Relaxed structures: C10H14FeN4O12

Hydrostatic pressure was applied to C10H14FeN4O12. The atoms and the lattice relaxed at each pressure.

C10H14FeN4O12 (P-1), spin-polarized, relaxed in r2SCAN+rVV10 (doubtful: two programs disagree under rVV10):
{"group": "P-1", "cell": {"a": 4.943, "b": 7.832, "c": 9.479, "alpha": 75.96, "beta": 83.96, "gamma": 86.33}, "sites": [["C", "2i", 0.1011, 0.2417, 0.6484], ["C", "2i", 0.107, 0.8856, 0.3113], ["C", "2i", 0.142, 0.3254, 0.5038], ["C", "2i", 0.2183, 0.8131, 0.5653], ["C", "2i", 0.2747, 0.2843, 0.7542], ["Fe", "1a", 0, 0, 0], ["H", "2i", 0.0423, 0.3654, 0.2912], ["H", "2i", 0.1742, 0.5629, 0.0674], ["H", "2i", 0.3014, 0.419, 0.4644], ["H", "2i", 0.3421, 0.7963, 0.8565], ["H", "2i", 0.3692, 0.5097, 0.186], ["H", "2i", 0.4036, 0.995, 0.394], ["H", "2i", 0.4723, 0.7964, 0.001], ["N", "2i", 0.0087, 0.7011, 0.5991], ["N", "2i", 0.2548, 0.9024, 0.423], ["O", "2i", 0.1664, 0.9842, 0.1894], ["O", "2i", 0.224, 0.4625, 0.1442], ["O", "2i", 0.2505, 0.1956, 0.8866], ["O", "2i", 0.2986, 0.8003, 0.9583], ["O", "2i", 0.3643, 0.8355, 0.6572], ["O", "2i", 0.4372, 0.4051, 0.7066]]}

C10H14FeN4O12 (P-1), spin-polarized, relaxed in rVV10 (doubtful: two programs disagree under rVV10):
{"group": "P-1", "cell": {"a": 4.993, "b": 7.957, "c": 9.558, "alpha": 75.71, "beta": 83.94, "gamma": 87.09}, "sites": [["C", "2i", 0.1016, 0.2425, 0.6478], ["C", "2i", 0.1067, 0.8849, 0.3115], ["C", "2i", 0.1429, 0.3264, 0.5032], ["C", "2i", 0.2169, 0.8134, 0.5658], ["C", "2i", 0.2754, 0.2852, 0.7529], ["Fe", "1a", 0, 0, 0], ["H", "2i", 0.0447, 0.3658, 0.2903], ["H", "2i", 0.1831, 0.5633, 0.0652], ["H", "2i", 0.3022, 0.4202, 0.4633], ["H", "2i", 0.3368, 0.7964, 0.8557], ["H", "2i", 0.3742, 0.5081, 0.1854], ["H", "2i", 0.4039, 0.9951, 0.3935], ["H", "2i", 0.4693, 0.7965, 0.0002], ["N", "2i", 0.0073, 0.7006, 0.5998], ["N", "2i", 0.2549, 0.9021, 0.423], ["O", "2i", 0.1672, 0.9839, 0.1892], ["O", "2i", 0.2288, 0.462, 0.1423], ["O", "2i", 0.2564, 0.1939, 0.8854], ["O", "2i", 0.2947, 0.7978, 0.9586], ["O", "2i", 0.3621, 0.837, 0.6579], ["O", "2i", 0.4353, 0.4085, 0.7053]]}

C10H14FeN4O12 (P-1), at 2 GPa, spin-polarized, relaxed in r2SCAN+rVV10 (doubtful: two programs disagree under rVV10):
{"group": "P-1", "cell": {"a": 4.876, "b": 7.513, "c": 9.296, "alpha": 77.98, "beta": 83.31, "gamma": 85.41}, "sites": [["C", "2i", 0.1035, 0.2443, 0.6484], ["C", "2i", 0.1072, 0.8847, 0.3121], ["C", "2i", 0.1459, 0.3275, 0.5027], ["C", "2i", 0.2224, 0.8108, 0.5671], ["C", "2i", 0.2775, 0.289, 0.756], ["Fe", "1a", 0, 0, 0], ["H", "2i", 0.0423, 0.3657, 0.2872], ["H", "2i", 0.1682, 0.5602, 0.0609], ["H", "2i", 0.3081, 0.4215, 0.4631], ["H", "2i", 0.3461, 0.7879, 0.8524], ["H", "2i", 0.3647, 0.5024, 0.1798], ["H", "2i", 0.409, 0.9962, 0.3951], ["H", "2i", 0.4773, 0.7872, 0.9997], ["N", "2i", 0.0078, 0.6999, 0.6015], ["N", "2i", 0.2591, 0.9009, 0.4247], ["O", "2i", 0.1657, 0.9865, 0.1906], ["O", "2i", 0.2148, 0.4561, 0.1373], ["O", "2i", 0.2542, 0.1985, 0.8885], ["O", "2i", 0.3011, 0.7913, 0.9569], ["O", "2i", 0.374, 0.8324, 0.6596], ["O", "2i", 0.44, 0.4136, 0.7101]]}

C10H14FeN4O12 (P-1), at 2 GPa, spin-polarized, relaxed in rVV10 (doubtful: two programs disagree under rVV10):
{"group": "P-1", "cell": {"a": 4.921, "b": 7.612, "c": 9.394, "alpha": 77.58, "beta": 83.28, "gamma": 85.88}, "sites": [["C", "2i", 0.1038, 0.2455, 0.6482], ["C", "2i", 0.1076, 0.8833, 0.3118], ["C", "2i", 0.1475, 0.3282, 0.5026], ["C", "2i", 0.2201, 0.811, 0.5669], ["C", "2i", 0.2776, 0.2903, 0.755], ["Fe", "1a", 0, 0, 0], ["H", "2i", 0.0464, 0.3651, 0.2871], ["H", "2i", 0.1785, 0.559, 0.059], ["H", "2i", 0.3101, 0.4219, 0.4625], ["H", "2i", 0.3411, 0.7881, 0.8512], ["H", "2i", 0.3706, 0.5001, 0.1799], ["H", "2i", 0.4095, 0.9953, 0.394], ["H", "2i", 0.4756, 0.7867, 0.9979], ["N", "2i", 0.0051, 0.6998, 0.6015], ["N", "2i", 0.2593, 0.8998, 0.4239], ["O", "2i", 0.1679, 0.9851, 0.1898], ["O", "2i", 0.2216, 0.4541, 0.1362], ["O", "2i", 0.2583, 0.1982, 0.8877], ["O", "2i", 0.2981, 0.789, 0.9563], ["O", "2i", 0.3704, 0.834, 0.6596], ["O", "2i", 0.4384, 0.4169, 0.7086]]}

C10H14FeN4O12 (P-1), at 4 GPa, spin-polarized, relaxed in r2SCAN+rVV10:
{"group": "P-1", "cell": {"a": 4.826, "b": 7.315, "c": 9.172, "alpha": 79.4, "beta": 82.94, "gamma": 84.91}, "sites": [["C", "2i", 0.1051, 0.246, 0.6487], ["C", "2i", 0.1079, 0.884, 0.3125], ["C", "2i", 0.1485, 0.3288, 0.5023], ["C", "2i", 0.2245, 0.8099, 0.5682], ["C", "2i", 0.2801, 0.2916, 0.7577], ["Fe", "1a", 0, 0, 0], ["H", "2i", 0.042, 0.3659, 0.2846], ["H", "2i", 0.1623, 0.5593, 0.0568], ["H", "2i", 0.3127, 0.4234, 0.4628], ["H", "2i", 0.3464, 0.7825, 0.8495], ["H", "2i", 0.3598, 0.4982, 0.1759], ["H", "2i", 0.4133, 0.997, 0.3956], ["H", "2i", 0.4792, 0.7813, 0.9987], ["N", "2i", 0.0069, 0.6994, 0.6029], ["N", "2i", 0.2624, 0.8998, 0.4256], ["O", "2i", 0.1664, 0.9878, 0.1912], ["O", "2i", 0.2057, 0.4528, 0.1333], ["O", "2i", 0.2589, 0.1988, 0.8897], ["O", "2i", 0.3009, 0.7842, 0.956], ["O", "2i", 0.379, 0.8319, 0.6613], ["O", "2i", 0.4422, 0.4192, 0.7133]]}

C10H14FeN4O12 (P-1), at 4 GPa, spin-polarized, relaxed in rVV10:
{"group": "P-1", "cell": {"a": 4.865, "b": 7.401, "c": 9.285, "alpha": 78.87, "beta": 82.98, "gamma": 85.18}, "sites": [["C", "2i", 0.1054, 0.2473, 0.6487], ["C", "2i", 0.1082, 0.8823, 0.312], ["C", "2i", 0.1504, 0.3294, 0.5025], ["C", "2i", 0.2222, 0.8099, 0.5677], ["C", "2i", 0.2797, 0.2933, 0.7567], ["Fe", "1a", 0, 0, 0], ["H", "2i", 0.0456, 0.3654, 0.2851], ["H", "2i", 0.1695, 0.5588, 0.0556], ["H", "2i", 0.315, 0.4234, 0.4625], ["H", "2i", 0.343, 0.7829, 0.8481], ["H", "2i", 0.3645, 0.4968, 0.1761], ["H", "2i", 0.4133, 0.9959, 0.3945], ["H", "2i", 0.4797, 0.7805, 0.9965], ["N", "2i", 0.0041, 0.6993, 0.6024], ["N", "2i", 0.2622, 0.8986, 0.4247], ["O", "2i", 0.1687, 0.9859, 0.1903], ["O", "2i", 0.2108, 0.4516, 0.1328], ["O", "2i", 0.2607, 0.2, 0.8893], ["O", "2i", 0.2999, 0.783, 0.9549], ["O", "2i", 0.3756, 0.8329, 0.661], ["O", "2i", 0.4415, 0.4219, 0.7116]]}

C10H14FeN4O12 (P-1), at 8 GPa, spin-polarized, relaxed in r2SCAN+rVV10 (doubtful: two programs disagree under rVV10):
{"group": "P-1", "cell": {"a": 4.755, "b": 7.056, "c": 8.991, "alpha": 81.56, "beta": 82.12, "gamma": 84.4}, "sites": [["C", "2i", 0.1072, 0.2483, 0.6499], ["C", "2i", 0.1088, 0.8834, 0.3122], ["C", "2i", 0.153, 0.3308, 0.5025], ["C", "2i", 0.226, 0.8091, 0.5689], ["C", "2i", 0.2838, 0.2949, 0.7604], ["Fe", "1a", 0, 0, 0], ["H", "2i", 0.0425, 0.3666, 0.2816], ["H", "2i", 0.1562, 0.5583, 0.0516], ["H", "2i", 0.32, 0.4262, 0.4631], ["H", "2i", 0.3466, 0.7739, 0.8453], ["H", "2i", 0.3534, 0.4943, 0.1713], ["H", "2i", 0.4193, 0.9989, 0.3954], ["H", "2i", 0.4812, 0.7742, 0.9972], ["N", "2i", 0.0046, 0.6986, 0.6041], ["N", "2i", 0.2666, 0.8986, 0.4261], ["O", "2i", 0.1672, 0.9907, 0.1917], ["O", "2i", 0.1935, 0.4497, 0.1291], ["O", "2i", 0.2683, 0.1968, 0.8909], ["O", "2i", 0.3003, 0.774, 0.9549], ["O", "2i", 0.3836, 0.8322, 0.6631], ["O", "2i", 0.4437, 0.4282, 0.7187]]}

C10H14FeN4O12 (P-1), at 8 GPa, spin-polarized, relaxed in rVV10 (doubtful: two programs disagree under rVV10):
{"group": "P-1", "cell": {"a": 4.802, "b": 7.156, "c": 9.036, "alpha": 81.96, "beta": 81.18, "gamma": 85.0}, "sites": [["C", "2i", 0.1073, 0.8837, 0.3113], ["C", "2i", 0.1085, 0.2485, 0.6505], ["C", "2i", 0.1548, 0.3317, 0.5033], ["C", "2i", 0.2244, 0.8085, 0.5669], ["C", "2i", 0.2846, 0.2956, 0.7598], ["Fe", "1a", 0, 0, 0], ["H", "2i", 0.0441, 0.3682, 0.2831], ["H", "2i", 0.1632, 0.5588, 0.0497], ["H", "2i", 0.3218, 0.4271, 0.463], ["H", "2i", 0.3461, 0.773, 0.8432], ["H", "2i", 0.3567, 0.495, 0.1697], ["H", "2i", 0.4182, 0.999, 0.3938], ["H", "2i", 0.4809, 0.7752, 0.9949], ["N", "2i", 0.0029, 0.697, 0.6026], ["N", "2i", 0.2655, 0.8985, 0.4241], ["O", "2i", 0.1658, 0.9925, 0.1911], ["O", "2i", 0.1967, 0.4508, 0.1273], ["O", "2i", 0.2734, 0.1957, 0.8898], ["O", "2i", 0.2999, 0.7736, 0.9538], ["O", "2i", 0.3816, 0.8316, 0.6608], ["O", "2i", 0.4424, 0.4309, 0.7179]]}
